Relaxed structures: Ga2AlSb3

One point defect at a time was put into Ga2AlSb3: Al vacancy; Ga vacancy (site 1 of 2); Sb vacancy (next to 3 Al and 1 Ga). The perfect cell has 24 atoms. Its lattice was held, and the atoms relaxed.

A neutral Al vacancy in Ga2AlSb3 (P3m1), 24-atom cell, relaxed in r2SCAN (VASP):
{"group": "P3m1", "cell": {"a": 8.703, "c": 10.643}, "sites": [["Al", "3d", 0.0047, 0.5023, 0.6699], ["Ga", "1b", "1/3", "2/3", 0.3304], ["Ga", "1c", "2/3", "1/3", 0.004], ["Ga", "3d", 0.1655, 0.3311, 0.9927], ["Ga", "3d", 0.3235, 0.1617, 0.3381], ["Sb", "1a", 0, 0, 0.442], ["Sb", "1b", "1/3", "2/3", 0.0778], ["Sb", "1c", "2/3", "1/3", 0.7501], ["Sb", "3d", 0.1539, 0.3079, 0.7424], ["Sb", "3d", 0.3299, 0.165, 0.0844], ["Sb", "3d", 0.5005, 0.001, 0.4154]]}

A neutral Ga vacancy (site 1 of 2) in Ga2AlSb3 (P3m1), 24-atom cell, relaxed in r2SCAN (VASP):
{"group": "P3m1", "cell": {"a": 8.703, "c": 10.643}, "sites": [["Al", "1b", "1/3", "2/3", 0.6662], ["Al", "3d", 0.3233, 0.1617, 0.6723], ["Ga", "1c", "2/3", "1/3", 0.3355], ["Ga", "3d", 0.0052, 0.5026, 0.0034], ["Ga", "3d", 0.1659, 0.3318, 0.3253], ["Sb", "1a", 0, 0, 0.7753], ["Sb", "1b", "1/3", "2/3", 0.4111], ["Sb", "1c", "2/3", "1/3", 0.0821], ["Sb", "3d", 0.1546, 0.3091, 0.0752], ["Sb", "3d", 0.3301, 0.1651, 0.4164], ["Sb", "3d", 0.5007, 0.0014, 0.7505]]}

A neutral Sb vacancy (next to 3 Al and 1 Ga) in Ga2AlSb3 (P3m1), 24-atom cell, relaxed in r2SCAN (VASP):
23
Lattice="8.7031 0 0 -4.3516 7.5371 0 0 0 10.6425" pbc="T T T"
Ga -2.094 3.682 0.075
Ga 2.078 3.682 0.075
Ga -0.008 7.475 0.167
Sb -0.008 2.181 0.721
Sb 4.343 2.514 0.908
Sb -2.254 6.22 0.85
Sb 2.238 6.22 0.85
Ga -0.008 2.454 3.423
Ga -2.228 6.264 3.536
Ga 2.211 6.264 3.536
Ga 4.343 2.649 3.63
Sb -0.008 4.992 4.326
Sb 2.174 1.26 4.409
Sb 6.513 1.26 4.409
Sb 4.343 5.154 4.704
Al 2.424 1.429 7.041
Al 6.262 1.429 7.041
Al -0.008 4.981 7.028
Al 4.343 5.485 7.543
Sb -2.22 3.859 8.039
Sb 2.204 3.859 8.039
Sb -0.008 7.471 8.081
Ga 4.343 7.189 9.984

A neutral Sb vacancy (next to 3 Al and 1 Ga) in Ga2AlSb3 (P3m1), 24-atom cell, relaxed in PBE (VASP):
23
Lattice="8.8027 0 0 -4.4013 7.6233 0 0 0 10.7606" pbc="T T T"
Ga -2.112 3.733 0.092
Ga 2.096 3.733 0.092
Ga -0.008 7.552 0.198
Sb -0.008 2.203 0.74
Sb 4.393 2.543 0.912
Sb -2.3 6.305 0.858
Sb 2.284 6.305 0.858
Ga -0.008 2.498 3.47
Ga -2.259 6.328 3.579
Ga 2.242 6.328 3.579
Ga 4.393 2.659 3.667
Sb -0.008 5.059 4.384
Sb 2.192 1.269 4.462
Sb 6.594 1.269 4.462
Sb 4.393 5.19 4.753
Al 2.495 1.463 7.109
Al 6.291 1.463 7.109
Al -0.008 5.035 7.103
Al 4.393 5.511 7.589
Sb -2.241 3.902 8.132
Sb 2.224 3.902 8.132
Sb -0.008 7.547 8.184
Ga 4.393 7.291 10.042
